Relaxed structures: Al2SiO5

In Al2SiO5, one O atom in 20 (site 4 of 4) was replaced by H or C. All runs used one cell of 32 atoms, in which the atoms and the lattice relaxed.

Al2SiO5 (Pnnm), relaxed in r2SCAN+D3(BJ):
{"group": "Pnnm", "cell": {"a": 7.76, "b": 7.875, "c": 5.547}, "sites": [["Al", "4e", 0, 0, 0.2419], ["Al", "4g", 0.1298, 0.3614, 0], ["O", "4g", 0.0744, 0.1386, 0.5], ["O", "4g", 0.0781, 0.1372, 0], ["O", "4g", 0.1031, 0.6001, 0], ["O", "8h", 0.2295, 0.8675, 0.2396], ["Si", "4g", 0.2464, 0.7491, 0]]}

H substituting for O (site 4 of 4) in Al2SiO5 (Pnnm), 1 in 20, spin-polarized, relaxed in HSE06:
32
Lattice="-0.0131 -0.0115 5.4926 7.8781 -0.1132 -0.0181 -0.115 7.9127 -0.0162" pbc="T T T"
O 0.531 1.084 0.04
O 4.461 2.793 -0.005
Al 0.944 2.89 -0.004
O 7.007 3.081 0.019
Al 6.793 4.961 0.031
O 7.132 6.739 0.007
O 0.748 4.796 0.063
Si 1.969 5.959 0.136
H 3.046 7.023 0.723
Al 7.555 0.029 1.334
O 5.959 1.001 1.309
O 2.052 2.844 1.412
Al 3.846 3.874 1.387
O 5.623 4.936 1.437
O 3.027 0.667 2.634
Si 1.944 1.883 2.709
O 4.388 2.768 2.733
O 3.223 4.961 2.715
Al 2.801 6.709 2.693
O 7.108 6.742 2.731
O 0.542 1.03 2.757
Al 4.844 1.01 2.757
Si 5.717 5.86 2.779
O 4.6 7.042 2.816
O 2.046 2.801 4.053
Al 3.794 3.848 4.067
O 5.646 4.903 4.085
O 5.939 1.017 4.153
O 1.688 6.798 4.187
Al 0.022 7.794 4.183
Si 5.837 1.936 5.454
O 3.207 4.861 5.456

H substituting for O (site 4 of 4) in Al2SiO5 (Pnnm), 1 in 20, spin-polarized, relaxed in PBEsol:
32
Lattice="-0.0164 -0.0109 5.5244 7.8582 -0.1098 -0.0229 -0.1111 7.9275 -0.0154" pbc="T T T"
O 0.54 1.09 0.049
O 4.445 2.779 -0.013
Al 0.952 2.9 0
O 6.993 3.093 0.011
Al 6.772 4.974 0.028
O 7.099 6.757 0.003
O 0.75 4.812 0.078
Si 1.968 5.991 0.133
H 3.054 7.055 0.719
Al 7.556 0.018 1.342
O 5.948 0.991 1.314
O 2.059 2.867 1.422
Al 3.835 3.876 1.392
O 5.603 4.931 1.439
O 3.015 0.67 2.636
Si 1.94 1.901 2.728
O 3.214 4.971 2.728
Al 2.767 6.723 2.703
O 7.095 6.746 2.744
Al 4.838 1.007 2.769
O 0.523 1.054 2.778
O 4.388 2.769 2.75
Si 5.692 5.862 2.789
O 4.58 7.057 2.832
O 2.045 2.822 4.08
Al 3.799 3.863 4.09
O 5.62 4.899 4.106
O 5.962 0.996 4.17
O 1.671 6.828 4.21
Al -0.02 7.837 4.209
Si 5.83 1.926 5.482
O 3.209 4.88 5.486

H substituting for O (site 4 of 4) in Al2SiO5 (Pnnm), 1 in 20, spin-polarized, relaxed in r2SCAN:
32
Lattice="-0.012 -0.0096 5.498 7.8688 -0.1085 -0.0165 -0.1101 7.9127 -0.0135" pbc="T T T"
O 0.542 1.082 0.045
O 4.453 2.786 -0.005
Al 0.947 2.891 0
O 6.999 3.082 0.023
Al 6.786 4.964 0.033
O 7.115 6.745 0.009
O 0.752 4.8 0.067
Si 1.973 5.968 0.136
H 3.049 7.035 0.72
Al 7.552 0.029 1.337
O 5.953 0.998 1.312
O 2.056 2.851 1.417
Al 3.842 3.874 1.39
O 5.616 4.937 1.44
O 3.022 0.675 2.64
Si 1.937 1.89 2.715
O 4.399 2.773 2.739
O 3.214 4.963 2.718
Al 2.797 6.715 2.696
O 7.109 6.741 2.737
O 0.532 1.041 2.761
Al 4.842 1.012 2.762
Si 5.717 5.86 2.784
O 4.599 7.043 2.827
O 2.047 2.808 4.059
Al 3.798 3.854 4.072
O 5.641 4.901 4.091
O 5.95 1.014 4.158
O 1.685 6.806 4.19
Al 0.013 7.804 4.19
Si 5.832 1.935 5.462
O 3.213 4.869 5.463

H substituting for O (site 4 of 4) in Al2SiO5 (Pnnm), 1 in 20, spin-polarized, relaxed in r2SCAN+D3(BJ):
32
Lattice="-0.0123 -0.009 5.491 7.8255 -0.1052 -0.017 -0.1065 7.8865 -0.0127" pbc="T T T"
O 4.422 2.765 -0.009
Al 0.947 2.885 0.003
O 6.963 3.073 0.023
Al 6.75 4.949 0.033
O 7.066 6.727 0.009
O 0.549 1.078 0.05
O 0.752 4.791 0.076
Si 1.97 5.962 0.134
H 3.038 7.031 0.709
Al 7.52 0.024 1.337
O 5.921 0.987 1.31
O 2.049 2.85 1.417
Al 3.825 3.861 1.388
O 5.584 4.913 1.437
O 3.002 0.675 2.635
Si 1.924 1.891 2.714
O 4.385 2.763 2.737
O 3.193 4.948 2.713
Al 2.772 6.695 2.693
O 7.079 6.711 2.731
Al 4.819 1.005 2.76
O 0.518 1.051 2.76
Si 5.687 5.835 2.78
O 4.574 7.018 2.829
O 2.038 2.809 4.055
Al 3.779 3.843 4.067
O 5.611 4.876 4.084
O 5.937 0.999 4.152
O 1.67 6.791 4.184
Al -0.009 7.793 4.186
Si 5.802 1.922 5.455
O 3.206 4.863 5.455

C substituting for O (site 4 of 4) in Al2SiO5 (Pnnm), 1 in 20, relaxed in HSE06:
32
Lattice="0.0022 0.0206 5.6024 7.8525 -0.0008 0.003 -0.0008 7.9157 0.0292" pbc="T T T"
Si 5.933 2 0.024
Al 1.021 2.846 0.013
O 4.537 2.859 0.018
O 7.053 3.168 0.066
O 6.043 1.053 1.352
C 1.728 6.909 1.394
Al 7.802 7.907 1.38
O 2.107 2.899 1.476
Al 3.938 3.965 1.453
O 5.722 5.053 1.48
O 3.142 0.832 2.798
O 0.563 1.136 2.835
Al 4.963 1.131 2.818
Si 1.974 1.967 2.815
O 4.55 2.889 2.796
O 3.358 5.049 2.817
Si 5.857 5.951 2.841
O 7.243 6.833 2.842
Al 2.991 6.852 2.878
O 4.77 7.155 2.909
Al 7.811 0.035 4.245
O 2.128 2.894 4.156
Al 3.946 3.934 4.155
O 5.747 4.989 4.153
O 6.058 1.117 4.273
O 1.851 6.876 4.27
Si 1.962 5.884 5.538
O 0.6 1.096 5.604
O 0.799 4.761 5.591
O 3.339 4.989 5.567
Al 6.82 5.092 5.62
O 7.16 6.866 5.586

C substituting for O (site 4 of 4) in Al2SiO5 (Pnnm), 1 in 20, relaxed in PBEsol:
32
Lattice="-0.0012 0.0211 5.6275 7.8515 0.0006 -0.0017 0.0006 7.9283 0.03" pbc="T T T"
O 0.616 1.074 0.006
Si 5.935 1.994 0.021
Al 1.032 2.856 0.013
O 4.529 2.854 0.016
Al 6.814 5.08 0.018
O 7.059 3.173 0.071
O 6.05 1.041 1.357
C 1.715 6.94 1.397
Al 7.796 7.917 1.386
O 2.117 2.921 1.479
Al 3.934 3.972 1.453
O 5.711 5.05 1.482
O 3.139 0.833 2.801
Al 4.968 1.13 2.83
O 0.551 1.151 2.85
Si 1.972 1.98 2.824
O 4.552 2.893 2.806
O 3.351 5.061 2.824
Si 5.848 5.95 2.854
O 7.247 6.831 2.853
Al 2.976 6.864 2.875
O 4.766 7.169 2.93
O 2.135 2.911 4.174
Al 3.942 3.941 4.172
O 5.737 4.979 4.172
Al 7.83 0.02 4.258
O 6.068 1.113 4.287
O 1.826 6.901 4.278
O 0.8 4.773 5.616
O 3.345 5.011 5.586
Si 1.96 5.917 5.571
O 7.144 6.878 5.605

C substituting for O (site 4 of 4) in Al2SiO5 (Pnnm), 1 in 20, relaxed in r2SCAN:
32
Lattice="-0.0001 0.0233 5.6061 7.8456 0.0028 -0.0001 0.0028 7.9142 0.0331" pbc="T T T"
O 0.614 1.07 0.005
Si 5.925 1.997 0.024
Al 1.025 2.848 0.015
O 4.528 2.855 0.017
O 7.049 3.165 0.07
O 6.041 1.049 1.353
C 1.73 6.919 1.39
Al 7.799 7.905 1.384
O 2.11 2.906 1.477
Al 3.933 3.968 1.451
O 5.714 5.051 1.482
O 3.138 0.84 2.806
O 0.556 1.144 2.838
Al 4.962 1.133 2.821
Si 1.968 1.974 2.818
O 4.553 2.894 2.797
O 3.343 5.052 2.815
Si 5.856 5.949 2.844
O 7.243 6.829 2.846
Al 2.985 6.858 2.873
O 4.769 7.154 2.917
Al 7.815 0.032 4.245
O 2.127 2.903 4.159
Al 3.94 3.938 4.156
O 5.74 4.985 4.157
O 6.058 1.119 4.275
O 1.836 6.881 4.267
Si 1.963 5.897 5.546
O 0.801 4.768 5.596
O 3.34 4.999 5.567
Al 6.812 5.096 5.626
O 7.145 6.871 5.59

C substituting for O (site 4 of 4) in Al2SiO5 (Pnnm), 1 in 20, relaxed in r2SCAN+D3(BJ):
32
Lattice="-0.0008 0.0237 5.5954 7.8135 0.0034 -0.0011 0.0035 7.891 0.0337" pbc="T T T"
O 0.621 1.066 0.006
Si 5.898 1.987 0.024
Al 1.023 2.842 0.015
O 4.502 2.838 0.017
Al 6.784 5.056 0.02
O 7.02 3.154 0.077
O 6.016 1.038 1.35
Al 3.916 3.958 1.447
C 1.723 6.905 1.386
Al 7.763 7.883 1.381
O 2.104 2.907 1.473
O 5.687 5.032 1.478
O 3.124 0.84 2.799
O 0.547 1.149 2.831
Al 4.943 1.129 2.817
Si 1.958 1.974 2.811
O 4.539 2.886 2.79
O 3.323 5.039 2.809
Si 5.834 5.926 2.841
O 7.222 6.8 2.84
Al 2.971 6.841 2.867
O 4.752 7.133 2.919
O 2.12 2.902 4.15
Al 3.921 3.925 4.148
O 5.717 4.961 4.149
Al 7.79 0.029 4.235
O 6.038 1.113 4.266
O 1.823 6.87 4.256
Si 1.956 5.887 5.534
O 0.798 4.756 5.583
O 3.333 4.994 5.554
O 7.109 6.851 5.579
